Relaxed structures: Fe5BSi2

In Fe5BSi2, every Si atom was replaced by Ge or Pb. Each began in the structure of Fe5BSi2, and the atoms and the lattice relaxed within its symmetry.

Fe5BSi2 (I4/mcm), spin-polarized, relaxed in r2SCAN:
{"group": "I4/mcm", "cell": {"a": 8.705, "c": 4.428}, "sites": [["B", "4a", 0, 0, 0.25], ["Fe", "4b", 0, 0.5, 0.25], ["Fe", "16k", 0.0712, 0.2073, 0], ["Si", "8h", 0.1667, 0.3333, 0.5]]}

Fe5BSi2 (I4/mcm), spin-polarized, relaxed in PBEsol:
{"group": "I4/mcm", "cell": {"a": 8.595, "c": 4.341}, "sites": [["B", "4a", 0, 0, 0.25], ["Fe", "4b", 0, 0.5, 0.25], ["Fe", "16k", 0.0714, 0.2082, 0], ["Si", "8h", 0.1682, 0.3318, 0.5]]}

Fe5BPb2 (I4/mcm), spin-polarized, unstable to distortion according to a learned potential, relaxed in PBEsol (doubtful: it relaxed to a cell whose proportions differ from the given one's by over 8%):
{"group": "I4/mcm", "cell": {"a": 9.965, "c": 4.511}, "sites": [["B", "4a", 0, 0, 0.25], ["Fe", "4b", 0, 0.5, 0.25], ["Fe", "16k", 0.0575, 0.1703, 0], ["Pb", "8h", 0.1675, 0.3325, 0.5]]}

Fe5BGe2 (I4/mcm), held on the lattice of Fe5BSi2, spin-polarized, relaxed in r2SCAN:
{"group": "I4/mcm", "cell": {"a": 8.705, "c": 4.428}, "sites": [["B", "4a", 0, 0, 0.25], ["Fe", "4b", 0, 0.5, 0.25], ["Fe", "16k", 0.0695, 0.2026, 0], ["Ge", "8h", 0.1665, 0.3335, 0.5]]}

Fe5BGe2 (I4/mcm), held on the lattice of Fe5BSi2, spin-polarized, relaxed in PBEsol:
{"group": "I4/mcm", "cell": {"a": 8.595, "c": 4.341}, "sites": [["B", "4a", 0, 0, 0.25], ["Fe", "4b", 0, 0.5, 0.25], ["Fe", "16k", 0.0694, 0.2038, 0], ["Ge", "8h", 0.1678, 0.3322, 0.5]]}
